Relaxed structures: Cu2HgSnSe4

In Cu2HgSnSe4, one Cu atom in 8 was replaced by Pd or Pt. All runs used one cell of 32 atoms, in which the atoms and the lattice relaxed.

Cu2HgSnSe4 (I-42m), relaxed in r2SCAN+D3(BJ)-ATM+SOC (our DFT code):
{"group": "I-42m", "cell": {"a": 5.833, "c": 11.426}, "sites": [["Cu", "4d", 0, 0.5, 0.25], ["Hg", "2a", 0, 0, 0], ["Se", "8i", 0.2435, 0.2435, 0.6416], ["Sn", "2b", 0, 0, 0.5]]}

Cu2HgSnSe4 (I-42m), relaxed in TM (VASP):
{"group": "I-42m", "cell": {"a": 5.85, "c": 11.348}, "sites": [["Cu", "4d", 0, 0.5, 0.25], ["Hg", "2a", 0, 0, 0], ["Se", "8i", 0.2425, 0.2425, 0.6429], ["Sn", "2b", 0, 0, 0.5]]}

Pd substituting for Cu in Cu2HgSnSe4 (I-42m), 1 in 8, relaxed in r2SCAN (our DFT code):
{"group": "I-4", "cell": {"a": 8.281, "c": 23.216}, "sites": [["Cu", "2b", 0, 0, 0.5], ["Cu", "2c", 0, 0.5, 0.25], ["Cu", "2d", 0, 0.5, 0.75], ["Cu", "4e", 0, 0, 0.2472], ["Cu", "4f", 0, 0.5, 0.0008], ["Hg", "8g", 0.2461, 0.7531, 0.6259], ["Pd", "2a", 0, 0, 0], ["Se", "8g", 0.005, 0.256, 0.0565], ["Se", "8g", 0.0064, 0.7529, 0.3021], ["Se", "8g", 0.0077, 0.7483, 0.8052], ["Se", "8g", 0.009, 0.2499, 0.5542], ["Sn", "8g", 0.246, 0.7499, 0.374]]}

Pd substituting for Cu in Cu2HgSnSe4 (I-42m), 1 in 8, relaxed in PBEsol (our DFT code):
{"group": "I-4", "cell": {"a": 8.209, "c": 23.102}, "sites": [["Cu", "2b", 0, 0, 0.5], ["Cu", "2c", 0, 0.5, 0.25], ["Cu", "2d", 0, 0.5, 0.75], ["Cu", "4e", 0, 0, 0.2473], ["Cu", "4f", 0, 0.5, 0.0003], ["Hg", "8g", 0.2449, 0.753, 0.6259], ["Pd", "2a", 0, 0, 0], ["Se", "8g", 0.0017, 0.2555, 0.0554], ["Se", "8g", 0.0039, 0.7526, 0.3013], ["Se", "8g", 0.0052, 0.7484, 0.8044], ["Se", "8g", 0.0071, 0.2497, 0.5532], ["Sn", "8g", 0.2461, 0.7494, 0.374]]}

Pd substituting for Cu in Cu2HgSnSe4 (I-42m), 1 in 8, relaxed in r2SCAN+D3(BJ)-ATM+SOC (our DFT code):
{"group": "I-4", "cell": {"a": 8.23, "c": 23.134}, "sites": [["Cu", "2b", 0, 0, 0.5], ["Cu", "2c", 0, 0.5, 0.25], ["Cu", "2d", 0, 0.5, 0.75], ["Cu", "4e", 0, 0, 0.247], ["Cu", "4f", 0, 0.5, 0.0007], ["Hg", "8g", 0.2457, 0.7534, 0.626], ["Pd", "2a", 0, 0, 0], ["Se", "8g", 0.0037, 0.2562, 0.0567], ["Se", "8g", 0.0055, 0.753, 0.3021], ["Se", "8g", 0.0068, 0.7481, 0.8054], ["Se", "8g", 0.0081, 0.2499, 0.5542], ["Sn", "8g", 0.2459, 0.7498, 0.3741]]}

Pt substituting for Cu in Cu2HgSnSe4 (I-42m), 1 in 8, relaxed in r2SCAN (our DFT code):
{"group": "I-4", "cell": {"a": 8.275, "c": 23.266}, "sites": [["Cu", "2b", 0, 0, 0.5], ["Cu", "2c", 0, 0.5, 0.25], ["Cu", "2d", 0, 0.5, 0.75], ["Cu", "4e", 0, 0, 0.2473], ["Cu", "4f", 0, 0.5, 0.0003], ["Hg", "8g", 0.2436, 0.7534, 0.6262], ["Pt", "2a", 0, 0, 0], ["Se", "8g", 0.0024, 0.2541, 0.0556], ["Se", "8g", 0.0064, 0.7526, 0.3021], ["Se", "8g", 0.0073, 0.7485, 0.8052], ["Se", "8g", 0.01, 0.2497, 0.5541], ["Sn", "8g", 0.2465, 0.7487, 0.374]]}

Pt substituting for Cu in Cu2HgSnSe4 (I-42m), 1 in 8, relaxed in PBEsol (our DFT code):
{"group": "I-4", "cell": {"a": 8.201, "c": 23.176}, "sites": [["Cu", "2b", 0, 0, 0.5], ["Cu", "2c", 0, 0.5, 0.25], ["Cu", "2d", 0, 0.5, 0.75], ["Cu", "4e", 0, 0, 0.2472], ["Cu", "4f", 0, 0.5, 0.5002], ["Hg", "8g", 0.2425, 0.7536, 0.6263], ["Pt", "2a", 0, 0, 0], ["Se", "8g", 0.0007, 0.7455, 0.055], ["Se", "8g", 0.0039, 0.7527, 0.3011], ["Se", "8g", 0.0046, 0.7484, 0.8044], ["Se", "8g", 0.008, 0.2495, 0.5532], ["Sn", "8g", 0.2463, 0.7485, 0.3738]]}

Pt substituting for Cu in Cu2HgSnSe4 (I-42m), 1 in 8, relaxed in r2SCAN+D3(BJ)-ATM+SOC (our DFT code):
{"group": "I-4", "cell": {"a": 8.224, "c": 23.181}, "sites": [["Cu", "2b", 0, 0, 0.5], ["Cu", "2c", 0, 0.5, 0.25], ["Cu", "2d", 0, 0.5, 0.75], ["Cu", "4e", 0, 0, 0.2471], ["Cu", "4f", 0, 0.5, 0.0001], ["Hg", "8g", 0.2431, 0.7537, 0.6263], ["Pt", "2a", 0, 0, 0], ["Se", "8g", 0.0009, 0.2544, 0.0558], ["Se", "8g", 0.0056, 0.7527, 0.3021], ["Se", "8g", 0.0063, 0.7484, 0.8053], ["Se", "8g", 0.0091, 0.2496, 0.5542], ["Sn", "8g", 0.2465, 0.7484, 0.3741]]}

Pt substituting for Cu in Cu2HgSnSe4 (I-42m), 1 in 8, relaxed in HSE06 (our DFT code):
{"group": "I-4", "cell": {"a": 8.29, "c": 23.345}, "sites": [["Cu", "2b", 0, 0, 0.5], ["Cu", "2c", 0, 0.5, 0.25], ["Cu", "2d", 0, 0.5, 0.75], ["Cu", "4e", 0, 0, 0.2477], ["Cu", "4f", 0, 0.5, 0.001], ["Hg", "8g", 0.2438, 0.7535, 0.6262], ["Pt", "2a", 0, 0, 0], ["Se", "8g", 0.0039, 0.2513, 0.0571], ["Se", "8g", 0.0081, 0.7488, 0.8067], ["Se", "8g", 0.0085, 0.7522, 0.3042], ["Se", "8g", 0.0109, 0.2503, 0.5557], ["Sn", "8g", 0.2477, 0.749, 0.3742]]}
